Relaxed structures from a DFT study of Sn on W's site in WSe2 (P63/mmc)

They can include metastable forms and reference structures, such as a clean host or a free molecule. Learned potentials proposed many of the starting structures, and made any amorphous part.

A periodic cell (Se76SnW37, charge -1, atomic moments summing to 0.9 μB), relaxed in r2SCAN+rVV10:
114
Lattice="-11.5501 -8.5737 0 -13.2001 5.7158 0 -6.6001 0 -13.1509" pbc="T T T"
Se -9.952 -1.945 -11.553
Se -19.804 -1.808 -11.562
Se -16.483 -1.837 -11.551
Se -11.61 0.923 -11.565
Se -16.445 3.781 -11.554
Se -16.374 -7.704 -11.538
Se -24.721 -4.763 -11.524
Se -21.409 -4.777 -11.497
Se -14.842 -4.762 -11.524
Se -18.146 -4.572 -11.533
Se -26.345 -1.924 -11.547
Se -23.077 -1.906 -11.531
Se -13.211 -1.915 -11.523
Se -24.757 0.934 -11.531
Se -8.369 0.869 -11.513
Se -21.462 0.975 -11.525
Se -18.14 0.982 -11.523
Se -14.841 0.961 -11.535
Se -19.797 3.809 -11.519
W -14.726 -6.663 -9.863
Sn -18.084 -6.634 -9.863
W -26.378 -3.819 -9.863
W -23.075 -3.805 -9.863
W -13.199 -3.824 -9.863
W -16.422 -3.69 -9.863
W -19.819 -3.635 -9.863
W -8.317 -1.072 -9.863
W -24.726 -0.973 -9.863
W -11.566 -0.958 -9.863
W -21.442 -0.925 -9.863
W -18.145 -0.919 -9.863
W -14.853 -0.926 -9.863
W -10.039 1.849 -9.863
W -23.134 1.903 -9.863
W -19.802 1.92 -9.863
W -16.466 1.917 -9.863
W -13.197 1.895 -9.863
W -18.079 4.652 -9.863
Se -16.375 -7.703 -8.188
Se -21.409 -4.777 -8.23
Se -14.842 -4.762 -8.202
Se -11.557 -4.782 -8.195
Se -18.146 -4.572 -8.193
Se -26.345 -1.924 -8.179
Se -23.077 -1.906 -8.195
Se -13.211 -1.915 -8.203
Se -9.952 -1.945 -8.173
Se -19.804 -1.808 -8.164
Se -16.483 -1.837 -8.175
Se -11.61 0.923 -8.161
Se -8.369 0.869 -8.214
Se -21.463 0.975 -8.201
Se -18.141 0.982 -8.203
Se -14.841 0.961 -8.191
Se -19.797 3.809 -8.207
Se -16.445 3.782 -8.172
Se -13.171 3.811 -8.203
Se -18.148 -6.667 -4.961
Se -14.845 -6.668 -4.952
Se -19.801 -3.808 -4.955
Se -16.496 -3.809 -4.955
Se -18.149 -0.952 -4.952
Se -14.847 -0.952 -4.951
Se -11.55 -0.953 -4.952
Se -8.25 -0.954 -4.957
Se -4.948 -0.953 -4.955
Se -19.8 1.904 -4.953
Se -16.499 1.906 -4.951
Se -13.2 1.908 -4.951
Se -9.901 1.907 -4.956
Se -11.548 -6.667 -4.945
Se -23.1 -3.808 -4.95
Se -13.197 -3.811 -4.95
Se -9.9 -3.812 -4.949
Se -21.452 -0.952 -4.948
Se -14.848 4.766 -4.949
W -13.199 -7.62 -3.282
W -21.449 -4.762 -3.288
W -18.149 -4.762 -3.293
W -14.849 -4.763 -3.287
W -11.549 -4.762 -3.281
W -8.249 -4.762 -3.285
W -23.099 -1.905 -3.281
W -19.8 -1.905 -3.287
W -16.499 -1.905 -3.289
W -13.199 -1.905 -3.286
W -9.898 -1.905 -3.288
W -6.599 -1.905 -3.29
W -18.15 0.953 -3.288
W -14.849 0.954 -3.287
W -11.549 0.954 -3.289
W -8.249 0.953 -3.295
W -4.949 0.954 -3.292
W -16.499 3.811 -3.287
W -13.199 3.812 -3.285
Se -14.852 -6.668 -1.621
Se -11.55 -6.668 -1.613
Se -23.098 -3.812 -1.619
Se -19.797 -3.811 -1.625
Se -16.5 -3.811 -1.624
Se -13.201 -3.809 -1.619
Se -9.897 -3.808 -1.619
Se -6.598 -3.808 -1.622
Se -21.447 -0.951 -1.619
Se -18.148 -0.952 -1.624
Se -14.851 -0.951 -1.624
Se -11.548 -0.951 -1.624
Se -4.951 -0.951 -1.626
Se -8.247 -0.95 -1.627
Se -16.5 1.906 -1.623
Se -13.199 1.905 -1.621
Se -9.897 1.904 -1.627
Se -6.6 1.907 -1.63
Se -14.85 4.763 -1.619

A periodic cell (Se76SnW37, charge +1, atomic moments summing to 0.9 μB), relaxed in r2SCAN+rVV10:
114
Lattice="-11.5501 -8.5737 0 -13.2001 5.7158 0 -6.6001 0 -13.1509" pbc="T T T"
Se -9.982 -1.961 -11.562
Se -26.348 -1.943 -11.559
Se -19.828 -1.837 -11.559
Se -16.51 -1.843 -11.564
Se -11.632 0.917 -11.562
Se -16.462 3.759 -11.564
Se -16.369 -7.719 -11.537
Se -24.749 -4.777 -11.527
Se -21.458 -4.776 -11.515
Se -14.881 -4.781 -11.511
Se -18.171 -4.599 -11.536
Se -23.1 -1.911 -11.532
Se -13.235 -1.927 -11.528
Se -24.779 0.928 -11.534
Se -14.868 0.944 -11.531
Se -8.413 0.86 -11.531
Se -21.481 0.96 -11.533
Se -18.174 0.965 -11.526
Se -19.823 3.817 -11.51
Sn -18.155 -6.669 -9.864
W -14.72 -6.711 -9.863
W -26.403 -3.832 -9.863
W -23.106 -3.814 -9.863
W -13.219 -3.83 -9.863
W -19.871 -3.675 -9.863
W -16.475 -3.673 -9.863
W -8.377 -1.074 -9.863
W -24.749 -0.975 -9.863
W -14.877 -0.952 -9.863
W -11.589 -0.97 -9.863
W -21.465 -0.936 -9.863
W -18.164 -0.94 -9.863
W -23.144 1.888 -9.863
W -19.831 1.905 -9.863
W -16.507 1.9 -9.863
W -13.222 1.886 -9.863
W -10.066 1.872 -9.863
W -18.068 4.641 -9.863
Se -16.37 -7.719 -8.19
Se -21.458 -4.776 -8.211
Se -14.881 -4.781 -8.215
Se -11.579 -4.788 -8.192
Se -18.171 -4.6 -8.191
Se -9.982 -1.961 -8.164
Se -26.348 -1.943 -8.167
Se -23.101 -1.912 -8.193
Se -13.234 -1.927 -8.198
Se -19.829 -1.837 -8.167
Se -16.51 -1.843 -8.161
Se -14.868 0.944 -8.194
Se -11.632 0.917 -8.164
Se -8.412 0.86 -8.196
Se -21.481 0.96 -8.193
Se -18.175 0.965 -8.199
Se -19.823 3.817 -8.215
Se -16.462 3.759 -8.162
Se -13.199 3.797 -8.199
Se -18.148 -6.668 -4.959
Se -14.845 -6.668 -4.951
Se -19.801 -3.808 -4.953
Se -16.497 -3.809 -4.953
Se -18.149 -0.951 -4.95
Se -8.25 -0.954 -4.954
Se -4.948 -0.954 -4.952
Se -19.8 1.906 -4.951
Se -9.901 1.907 -4.953
Se -11.548 -6.667 -4.944
Se -23.099 -3.808 -4.949
Se -13.198 -3.811 -4.949
Se -9.9 -3.812 -4.947
Se -21.451 -0.952 -4.947
Se -14.848 -0.952 -4.95
Se -11.55 -0.952 -4.949
Se -16.499 1.906 -4.95
Se -13.2 1.908 -4.949
Se -14.848 4.765 -4.947
W -13.199 -7.62 -3.282
W -21.449 -4.763 -3.288
W -18.148 -4.762 -3.293
W -14.849 -4.762 -3.287
W -11.549 -4.762 -3.282
W -8.249 -4.762 -3.286
W -23.099 -1.905 -3.282
W -19.799 -1.904 -3.287
W -16.499 -1.905 -3.288
W -13.199 -1.905 -3.286
W -9.898 -1.904 -3.288
W -6.599 -1.905 -3.289
W -18.15 0.954 -3.287
W -14.849 0.954 -3.287
W -11.549 0.954 -3.288
W -8.249 0.953 -3.294
W -4.949 0.954 -3.292
W -16.499 3.811 -3.287
W -13.199 3.811 -3.286
Se -14.852 -6.667 -1.624
Se -11.549 -6.668 -1.616
Se -23.098 -3.812 -1.622
Se -19.797 -3.811 -1.627
Se -16.5 -3.811 -1.626
Se -13.201 -3.809 -1.622
Se -9.897 -3.808 -1.621
Se -6.599 -3.809 -1.623
Se -21.446 -0.951 -1.621
Se -18.148 -0.952 -1.625
Se -14.85 -0.952 -1.625
Se -11.549 -0.951 -1.625
Se -4.95 -0.951 -1.627
Se -8.248 -0.95 -1.628
Se -16.5 1.905 -1.624
Se -13.199 1.906 -1.623
Se -9.897 1.905 -1.628
Se -6.6 1.907 -1.631
Se -14.85 4.763 -1.622

A periodic cell (Se36SnW17, charge +2), relaxed in HSE06:
54
Lattice="9.9001 0 0 4.95 8.5737 0 0 0 13.1509" pbc="T T T"
Se 8.287 6.694 1.518
Se 11.525 6.705 1.546
Se 1.79 0.833 1.629
Se 4.961 0.915 1.55
Se 8.149 0.888 1.638
Se 9.873 3.998 1.628
Se 3.255 3.784 1.673
Se 6.616 3.801 1.657
Se 4.949 6.678 1.652
W 3.457 1.828 3.291
W 6.465 1.857 3.284
Sn 9.954 1.944 3.289
W 4.943 4.758 3.288
W 8.172 4.95 3.29
W 11.57 4.947 3.286
W 6.713 7.461 3.288
W 13.099 7.516 3.291
W 9.893 7.618 3.288
Se 8.149 0.889 4.938
Se 3.255 3.785 4.904
Se 6.614 3.8 4.919
Se 9.872 4.001 4.949
Se 4.949 6.679 4.925
Se 1.79 0.835 4.95
Se 4.966 0.916 5.026
Se 11.523 6.702 5.029
Se 8.288 6.693 5.06
Se 3.297 1.904 8.214
Se 6.598 1.904 8.214
Se 9.899 1.904 8.213
Se 4.946 4.761 8.213
Se 8.246 4.76 8.216
Se 11.55 4.76 8.214
Se 6.596 7.619 8.218
Se 9.9 7.623 8.22
Se 13.199 7.62 8.215
W 1.654 0.958 9.865
W 4.954 0.961 9.864
W 8.256 0.959 9.864
W 3.305 3.815 9.864
W 6.601 3.813 9.864
W 9.905 3.814 9.863
W 4.951 6.669 9.864
W 8.254 6.673 9.864
W 11.558 6.67 9.863
Se 3.297 1.905 11.514
Se 6.598 1.904 11.513
Se 9.899 1.905 11.515
Se 4.946 4.759 11.515
Se 8.247 4.76 11.509
Se 11.548 4.761 11.513
Se 6.596 7.619 11.511
Se 9.902 7.62 11.508
Se 13.198 7.62 11.513

A periodic cell (Se36SnW17, charge +1, net moment 1 μB), relaxed in HSE06:
54
Lattice="9.9001 0 0 4.95 8.5737 0 0 0 13.1509" pbc="T T T"
Se 8.288 6.695 1.516
Se 1.781 0.835 1.622
Se 4.952 0.927 1.573
Se 8.153 0.892 1.643
Se 6.617 3.803 1.648
Se 9.864 3.99 1.622
Se 4.95 6.685 1.644
Se 11.525 6.691 1.572
Se 3.285 3.805 1.663
W 3.422 1.86 3.285
W 6.483 1.875 3.284
Sn 9.975 1.957 3.285
W 4.965 4.774 3.285
W 11.571 4.899 3.285
W 8.173 4.952 3.285
W 6.718 7.459 3.284
W 13.119 7.528 3.285
W 9.879 7.613 3.284
Se 1.782 0.834 4.947
Se 8.153 0.892 4.926
Se 3.286 3.805 4.907
Se 6.616 3.802 4.921
Se 9.865 3.99 4.949
Se 4.95 6.684 4.925
Se 4.953 0.926 4.996
Se 11.525 6.69 4.997
Se 8.288 6.696 5.053
Se 3.297 1.904 8.21
Se 6.598 1.904 8.21
Se 9.898 1.904 8.208
Se 4.946 4.761 8.209
Se 8.246 4.76 8.212
Se 11.549 4.761 8.209
Se 6.595 7.62 8.213
Se 9.899 7.622 8.215
Se 13.198 7.62 8.21
W 1.653 0.958 9.86
W 4.954 0.96 9.86
W 8.255 0.957 9.859
W 3.303 3.814 9.859
W 6.601 3.814 9.859
W 9.904 3.813 9.859
W 4.952 6.67 9.859
W 8.252 6.672 9.859
W 11.556 6.67 9.859
Se 3.297 1.905 11.509
Se 6.599 1.903 11.509
Se 9.898 1.904 11.511
Se 4.946 4.76 11.51
Se 8.247 4.76 11.506
Se 11.548 4.761 11.508
Se 6.596 7.619 11.507
Se 9.9 7.62 11.504
Se 13.198 7.62 11.508

A periodic cell (Se36SnW17, net moment 2 μB), relaxed in HSE06:
54
Lattice="9.9001 0 0 4.95 8.5737 0 0 0 13.1509" pbc="T T T"
Se 1.773 0.863 1.624
Se 4.965 0.928 1.558
Se 8.15 0.893 1.64
Se 9.885 3.973 1.621
Se 4.954 6.667 1.646
Se 8.284 6.695 1.568
Se 11.534 6.702 1.562
Se 3.272 3.797 1.667
Se 6.607 3.813 1.651
W 3.435 1.845 3.285
W 6.473 1.879 3.284
Sn 9.937 1.938 3.285
W 4.944 4.758 3.284
W 8.203 4.896 3.284
W 11.566 4.913 3.284
W 6.679 7.513 3.284
W 13.123 7.521 3.285
W 9.91 7.631 3.284
Se 1.773 0.862 4.944
Se 8.15 0.892 4.929
Se 3.272 3.797 4.902
Se 6.607 3.813 4.918
Se 9.886 3.972 4.948
Se 4.954 6.666 4.923
Se 4.965 0.927 5.011
Se 8.284 6.694 5.001
Se 11.534 6.701 5.007
Se 3.298 1.904 8.21
Se 6.6 1.904 8.21
Se 9.899 1.904 8.208
Se 4.947 4.761 8.208
Se 8.247 4.761 8.21
Se 11.549 4.761 8.209
Se 6.597 7.62 8.211
Se 9.899 7.622 8.213
Se 13.2 7.621 8.209
W 1.653 0.957 9.86
W 4.954 0.959 9.86
W 8.256 0.957 9.859
W 3.304 3.814 9.859
W 6.602 3.814 9.86
W 9.904 3.814 9.859
W 4.953 6.67 9.859
W 8.253 6.672 9.859
W 11.557 6.671 9.859
Se 3.297 1.904 11.51
Se 6.6 1.904 11.51
Se 9.899 1.904 11.511
Se 4.947 4.761 11.511
Se 8.247 4.761 11.508
Se 11.549 4.761 11.509
Se 6.597 7.62 11.509
Se 9.9 7.62 11.506
Se 13.2 7.621 11.509

A periodic cell (Se36SnW17, charge -1, net moment 1 μB), relaxed in HSE06:
54
Lattice="9.9001 0 0 4.95 8.5737 0 0 0 13.1509" pbc="T T T"
Se 1.767 0.841 1.605
Se 4.946 0.939 1.588
Se 3.295 3.812 1.646
Se 6.603 3.813 1.647
Se 9.861 3.971 1.605
Se 4.951 6.673 1.648
Se 8.283 6.69 1.567
Se 11.531 6.678 1.59
Se 8.173 0.907 1.665
W 3.389 1.893 3.285
W 6.488 1.893 3.284
Sn 10.035 1.988 3.285
W 4.951 4.764 3.284
W 11.579 4.847 3.284
W 8.197 4.894 3.284
W 6.688 7.508 3.285
W 13.13 7.531 3.285
W 9.887 7.616 3.284
Se 8.173 0.906 4.905
Se 3.295 3.812 4.923
Se 6.604 3.813 4.921
Se 4.951 6.671 4.922
Se 1.768 0.839 4.964
Se 4.947 0.938 4.981
Se 9.862 3.97 4.964
Se 8.283 6.69 5.002
Se 11.532 6.677 4.979
Se 3.296 1.903 8.208
Se 6.598 1.902 8.207
Se 9.897 1.903 8.207
Se 4.946 4.761 8.206
Se 8.246 4.76 8.209
Se 11.547 4.76 8.207
Se 6.594 7.618 8.21
Se 9.898 7.621 8.211
Se 13.197 7.621 8.207
W 1.652 0.956 9.859
W 4.953 0.958 9.86
W 8.253 0.956 9.859
W 3.302 3.813 9.859
W 6.601 3.812 9.859
W 9.902 3.813 9.86
W 4.95 6.67 9.859
W 8.251 6.671 9.859
W 11.555 6.67 9.859
Se 3.296 1.903 11.512
Se 6.599 1.902 11.512
Se 9.897 1.903 11.512
Se 4.946 4.76 11.512
Se 8.245 4.76 11.509
Se 11.547 4.761 11.511
Se 6.595 7.619 11.509
Se 9.899 7.619 11.508
Se 13.197 7.621 11.512

A periodic cell (Se36SnW17, charge -2), relaxed in HSE06:
54
Lattice="9.9001 0 0 4.95 8.5737 0 0 0 13.1509" pbc="T T T"
Se 1.751 0.855 1.628
Se 4.964 0.921 1.571
Se 8.16 0.882 1.642
Se 6.592 3.808 1.644
Se 9.883 3.94 1.62
Se 4.955 6.634 1.644
Se 8.273 6.673 1.61
Se 11.54 6.682 1.578
Se 3.276 3.783 1.66
W 3.412 1.843 3.288
W 6.477 1.886 3.287
Sn 9.929 1.923 3.288
W 4.936 4.737 3.288
W 8.206 4.834 3.286
W 11.562 4.866 3.287
W 6.645 7.52 3.289
W 13.143 7.5 3.289
W 9.913 7.618 3.288
Se 1.754 0.853 4.949
Se 8.161 0.88 4.933
Se 3.275 3.784 4.915
Se 6.593 3.807 4.928
Se 4.954 6.633 4.934
Se 4.965 0.921 5.004
Se 9.883 3.937 4.954
Se 8.273 6.671 4.965
Se 11.54 6.681 4.998
Se 3.297 1.889 8.21
Se 6.6 1.889 8.21
Se 9.898 1.891 8.209
Se 4.946 4.746 8.207
Se 8.247 4.746 8.211
Se 11.547 4.747 8.21
Se 6.595 7.604 8.21
Se 9.898 7.606 8.213
Se 13.199 7.607 8.209
W 1.653 0.941 9.862
W 4.953 0.944 9.864
W 8.254 0.942 9.863
W 3.302 3.799 9.863
W 6.6 3.799 9.863
W 9.902 3.801 9.864
W 4.951 6.655 9.863
W 8.251 6.657 9.863
W 11.555 6.657 9.863
Se 3.296 1.889 11.517
Se 6.6 1.889 11.518
Se 9.899 1.889 11.517
Se 4.946 4.746 11.519
Se 8.245 4.746 11.516
Se 11.548 4.748 11.517
Se 6.596 7.606 11.516
Se 9.898 7.605 11.514
Se 13.199 7.608 11.517

A periodic cell (Se36SnW17), relaxed in HSE06:
54
Lattice="9.9001 0 0 4.95 8.5737 0 0 0 13.1509" pbc="T T T"
Se 8.292 6.69 1.523
Se 1.775 0.822 1.61
Se 4.93 0.938 1.599
Se 3.313 3.825 1.641
Se 6.617 3.803 1.646
Se 9.85 3.98 1.613
Se 4.948 6.697 1.649
Se 11.52 6.663 1.591
Se 8.156 0.896 1.663
W 3.379 1.917 3.285
W 6.484 1.886 3.284
Sn 10.059 1.998 3.286
W 4.974 4.78 3.285
W 11.594 4.836 3.285
W 8.178 4.947 3.285
W 6.73 7.465 3.284
W 13.109 7.53 3.284
W 9.868 7.598 3.284
Se 8.155 0.895 4.906
Se 3.314 3.825 4.928
Se 6.617 3.802 4.923
Se 4.948 6.697 4.92
Se 1.776 0.82 4.959
Se 4.931 0.937 4.97
Se 9.851 3.98 4.958
Se 8.292 6.691 5.046
Se 11.521 6.663 4.978
Se 3.296 1.904 8.209
Se 6.597 1.902 8.208
Se 9.896 1.902 8.207
Se 4.946 4.761 8.208
Se 8.245 4.759 8.211
Se 11.547 4.759 8.209
Se 6.594 7.619 8.212
Se 9.898 7.621 8.213
Se 13.196 7.62 8.208
W 1.651 0.957 9.86
W 4.952 0.959 9.86
W 8.252 0.956 9.859
W 3.302 3.813 9.859
W 6.6 3.812 9.859
W 9.903 3.812 9.859
W 4.95 6.67 9.859
W 8.251 6.671 9.859
W 11.555 6.67 9.859
Se 3.295 1.904 11.51
Se 6.597 1.902 11.511
Se 9.896 1.903 11.511
Se 4.946 4.76 11.51
Se 8.245 4.759 11.506
Se 11.547 4.76 11.509
Se 6.595 7.619 11.507
Se 9.899 7.619 11.506
Se 13.196 7.62 11.51

A periodic cell (Se36SnW17, charge +2), relaxed in DD-RSH-CAM:
54
Lattice="9.9001 0 0 4.95 8.5737 0 0 0 13.1509" pbc="T T T"
Se 8.285 6.694 1.515
Se 11.527 6.704 1.547
Se 1.791 0.83 1.619
Se 4.96 0.917 1.55
Se 8.151 0.889 1.631
Se 9.871 4.001 1.617
Se 4.95 6.676 1.645
Se 3.256 3.785 1.665
Se 6.615 3.802 1.65
W 3.45 1.83 3.291
W 6.47 1.861 3.283
Sn 9.958 1.946 3.289
W 4.942 4.758 3.288
W 8.172 4.947 3.29
W 11.569 4.939 3.285
W 6.71 7.462 3.288
W 13.105 7.519 3.292
W 9.892 7.618 3.288
Se 8.15 0.89 4.945
Se 3.256 3.787 4.911
Se 6.613 3.802 4.926
Se 4.949 6.677 4.931
Se 1.791 0.832 4.961
Se 4.966 0.918 5.026
Se 9.87 4.004 4.958
Se 11.524 6.701 5.029
Se 8.287 6.693 5.063
Se 3.297 1.903 8.21
Se 6.598 1.903 8.21
Se 9.9 1.905 8.209
Se 4.945 4.76 8.208
Se 8.245 4.759 8.213
Se 11.549 4.759 8.21
Se 6.595 7.619 8.215
Se 9.9 7.624 8.216
Se 13.198 7.62 8.211
W 1.654 0.957 9.864
W 4.952 0.962 9.864
W 8.258 0.96 9.864
W 3.306 3.816 9.864
W 6.6 3.812 9.864
W 9.904 3.814 9.863
W 4.949 6.67 9.864
W 8.255 6.674 9.864
W 11.558 6.668 9.863
Se 3.297 1.906 11.518
Se 6.597 1.903 11.517
Se 9.9 1.905 11.519
Se 4.945 4.759 11.519
Se 8.247 4.76 11.513
Se 11.548 4.76 11.517
Se 6.595 7.619 11.515
Se 9.903 7.62 11.511
Se 13.197 7.619 11.517

A periodic cell (Se36SnW17, charge +1, net moment 1 μB), relaxed in DD-RSH-CAM:
54
Lattice="9.9001 0 0 4.95 8.5737 0 0 0 13.1509" pbc="T T T"
Se 8.288 6.695 1.514
Se 1.783 0.833 1.612
Se 4.953 0.928 1.569
Se 8.153 0.892 1.634
Se 6.616 3.804 1.641
Se 9.864 3.993 1.612
Se 4.95 6.683 1.637
Se 11.527 6.691 1.569
Se 3.285 3.805 1.658
W 3.42 1.86 3.285
W 6.486 1.877 3.284
Sn 9.976 1.957 3.285
W 4.965 4.773 3.285
W 8.172 4.949 3.286
W 11.569 4.896 3.285
W 6.715 7.461 3.283
W 13.122 7.53 3.285
W 9.88 7.614 3.284
Se 8.152 0.891 4.935
Se 3.285 3.805 4.912
Se 6.616 3.803 4.928
Se 4.951 6.683 4.931
Se 1.784 0.832 4.957
Se 4.954 0.927 5
Se 9.864 3.993 4.958
Se 11.527 6.69 5
Se 8.288 6.696 5.055
Se 3.297 1.904 8.206
Se 6.598 1.903 8.206
Se 9.898 1.903 8.204
Se 4.946 4.76 8.204
Se 8.246 4.76 8.208
Se 11.548 4.76 8.205
Se 6.595 7.62 8.209
Se 9.899 7.622 8.211
Se 13.198 7.62 8.206
W 1.653 0.958 9.86
W 4.954 0.96 9.86
W 8.255 0.957 9.859
W 3.303 3.814 9.859
W 6.601 3.814 9.859
W 9.904 3.813 9.858
W 4.952 6.67 9.859
W 8.252 6.672 9.859
W 11.557 6.67 9.859
Se 3.297 1.904 11.514
Se 6.598 1.903 11.513
Se 9.898 1.904 11.515
Se 4.946 4.76 11.514
Se 8.246 4.759 11.509
Se 11.548 4.761 11.512
Se 6.595 7.619 11.511
Se 9.9 7.619 11.508
Se 13.198 7.62 11.513

A periodic cell (Se36SnW17, net moment 2 μB), relaxed in DD-RSH-CAM:
54
Lattice="9.9001 0 0 4.95 8.5737 0 0 0 13.1509" pbc="T T T"
Se 1.774 0.862 1.615
Se 4.965 0.929 1.555
Se 8.149 0.892 1.631
Se 6.607 3.814 1.645
Se 9.885 3.976 1.612
Se 4.954 6.667 1.641
Se 8.284 6.695 1.564
Se 11.535 6.702 1.558
Se 3.272 3.796 1.662
W 3.433 1.845 3.285
W 6.476 1.879 3.284
Sn 9.938 1.939 3.285
W 4.944 4.758 3.284
W 8.203 4.894 3.284
W 11.564 4.911 3.284
W 6.678 7.515 3.284
W 13.125 7.523 3.285
W 9.91 7.631 3.284
Se 8.149 0.891 4.938
Se 3.272 3.797 4.907
Se 6.607 3.813 4.923
Se 4.954 6.666 4.929
Se 1.775 0.861 4.953
Se 4.966 0.928 5.014
Se 9.885 3.975 4.957
Se 8.284 6.694 5.005
Se 11.536 6.701 5.011
Se 3.298 1.904 8.206
Se 6.599 1.904 8.206
Se 9.898 1.904 8.204
Se 4.947 4.761 8.204
Se 8.247 4.761 8.206
Se 11.548 4.761 8.205
Se 6.596 7.619 8.207
Se 9.899 7.622 8.21
Se 13.2 7.621 8.205
W 1.653 0.957 9.86
W 4.955 0.959 9.86
W 8.256 0.958 9.859
W 3.304 3.814 9.859
W 6.602 3.814 9.859
W 9.904 3.814 9.859
W 4.953 6.67 9.859
W 8.252 6.672 9.859
W 11.557 6.671 9.859
Se 3.297 1.904 11.514
Se 6.6 1.904 11.514
Se 9.899 1.904 11.515
Se 4.947 4.76 11.515
Se 8.247 4.76 11.512
Se 11.549 4.761 11.513
Se 6.596 7.619 11.513
Se 9.9 7.619 11.509
Se 13.199 7.62 11.513

A periodic cell (Se36SnW17, charge -1, net moment 1 μB), relaxed in DD-RSH-CAM:
54
Lattice="9.9001 0 0 4.95 8.5737 0 0 0 13.1509" pbc="T T T"
Se 1.769 0.839 1.596
Se 4.947 0.939 1.583
Se 3.294 3.811 1.643
Se 6.604 3.813 1.642
Se 9.861 3.974 1.597
Se 4.951 6.673 1.644
Se 8.283 6.691 1.564
Se 11.532 6.679 1.586
Se 8.172 0.907 1.656
W 3.388 1.89 3.285
W 6.489 1.892 3.284
Sn 10.035 1.987 3.285
W 4.952 4.764 3.284
W 11.576 4.849 3.284
W 8.198 4.893 3.284
W 6.687 7.51 3.285
W 13.131 7.533 3.285
W 9.887 7.616 3.284
Se 8.173 0.905 4.913
Se 3.293 3.811 4.926
Se 6.605 3.813 4.926
Se 4.951 6.672 4.927
Se 1.771 0.838 4.973
Se 4.948 0.938 4.985
Se 9.862 3.973 4.973
Se 8.283 6.69 5.005
Se 11.533 6.678 4.983
Se 3.296 1.903 8.204
Se 6.598 1.902 8.203
Se 9.896 1.903 8.203
Se 4.946 4.76 8.202
Se 8.245 4.76 8.206
Se 11.547 4.76 8.204
Se 6.594 7.618 8.206
Se 9.897 7.621 8.207
Se 13.197 7.621 8.202
W 1.652 0.956 9.859
W 4.953 0.959 9.86
W 8.253 0.956 9.859
W 3.302 3.813 9.859
W 6.6 3.812 9.859
W 9.902 3.813 9.86
W 4.95 6.67 9.859
W 8.251 6.671 9.859
W 11.555 6.67 9.859
Se 3.295 1.903 11.516
Se 6.599 1.902 11.517
Se 9.897 1.903 11.516
Se 4.946 4.76 11.517
Se 8.245 4.759 11.513
Se 11.547 4.76 11.514
Se 6.595 7.619 11.513
Se 9.899 7.619 11.512
Se 13.197 7.621 11.516

A periodic cell (Se36SnW17, charge -2), relaxed in DD-RSH-CAM:
54
Lattice="9.9001 0 0 4.95 8.5737 0 0 0 13.1509" pbc="T T T"
Se 1.754 0.853 1.619
Se 4.965 0.921 1.566
Se 8.158 0.881 1.634
Se 6.593 3.807 1.641
Se 9.883 3.943 1.612
Se 4.955 6.636 1.641
Se 8.273 6.673 1.605
Se 11.541 6.683 1.573
Se 3.275 3.782 1.657
W 3.411 1.841 3.288
W 6.478 1.884 3.286
Sn 9.929 1.923 3.288
W 4.936 4.738 3.288
W 8.209 4.835 3.286
W 11.56 4.867 3.287
W 6.647 7.521 3.289
W 13.141 7.502 3.289
W 9.912 7.618 3.288
Se 8.159 0.879 4.942
Se 3.274 3.783 4.918
Se 6.595 3.807 4.931
Se 4.954 6.634 4.938
Se 1.756 0.851 4.958
Se 4.966 0.92 5.009
Se 9.883 3.94 4.962
Se 8.274 6.672 4.97
Se 11.54 6.682 5.002
Se 3.297 1.888 8.206
Se 6.6 1.888 8.206
Se 9.898 1.891 8.205
Se 4.946 4.745 8.203
Se 8.246 4.746 8.207
Se 11.547 4.747 8.206
Se 6.595 7.604 8.207
Se 9.898 7.606 8.209
Se 13.199 7.607 8.204
W 1.653 0.941 9.862
W 4.953 0.944 9.864
W 8.254 0.942 9.863
W 3.302 3.799 9.863
W 6.6 3.799 9.863
W 9.902 3.801 9.864
W 4.951 6.655 9.863
W 8.251 6.657 9.863
W 11.555 6.657 9.863
Se 3.296 1.888 11.522
Se 6.6 1.889 11.522
Se 9.898 1.889 11.521
Se 4.946 4.746 11.524
Se 8.244 4.746 11.52
Se 11.548 4.748 11.52
Se 6.595 7.605 11.52
Se 9.898 7.605 11.518
Se 13.198 7.608 11.521

A periodic cell (Se36SnW17), relaxed in DD-RSH-CAM:
54
Lattice="9.9001 0 0 4.95 8.5737 0 0 0 13.1509" pbc="T T T"
Se 8.292 6.69 1.522
Se 1.777 0.82 1.601
Se 4.931 0.939 1.595
Se 3.312 3.825 1.639
Se 6.616 3.804 1.64
Se 9.85 3.982 1.605
Se 4.948 6.697 1.643
Se 11.522 6.664 1.587
Se 8.155 0.895 1.655
W 3.378 1.914 3.285
W 6.487 1.887 3.284
Sn 10.057 1.997 3.287
W 4.973 4.78 3.284
W 11.591 4.837 3.285
W 8.179 4.944 3.285
W 6.727 7.467 3.284
W 13.112 7.532 3.284
W 9.869 7.598 3.284
Se 8.155 0.895 4.915
Se 3.312 3.824 4.931
Se 6.616 3.803 4.929
Se 4.949 6.696 4.926
Se 1.779 0.818 4.968
Se 4.932 0.938 4.974
Se 9.851 3.983 4.967
Se 8.292 6.691 5.047
Se 11.523 6.664 4.982
Se 3.296 1.904 8.205
Se 6.597 1.902 8.204
Se 9.896 1.902 8.203
Se 4.946 4.761 8.204
Se 8.245 4.759 8.207
Se 11.547 4.759 8.204
Se 6.594 7.618 8.208
Se 9.897 7.621 8.209
Se 13.196 7.62 8.204
W 1.651 0.957 9.86
W 4.952 0.959 9.86
W 8.252 0.956 9.859
W 3.302 3.813 9.859
W 6.6 3.812 9.859
W 9.903 3.812 9.859
W 4.95 6.67 9.859
W 8.251 6.671 9.859
W 11.555 6.67 9.859
Se 3.295 1.904 11.514
Se 6.597 1.901 11.515
Se 9.896 1.902 11.515
Se 4.946 4.76 11.515
Se 8.245 4.758 11.51
Se 11.547 4.759 11.513
Se 6.594 7.619 11.511
Se 9.899 7.619 11.509
Se 13.196 7.62 11.514
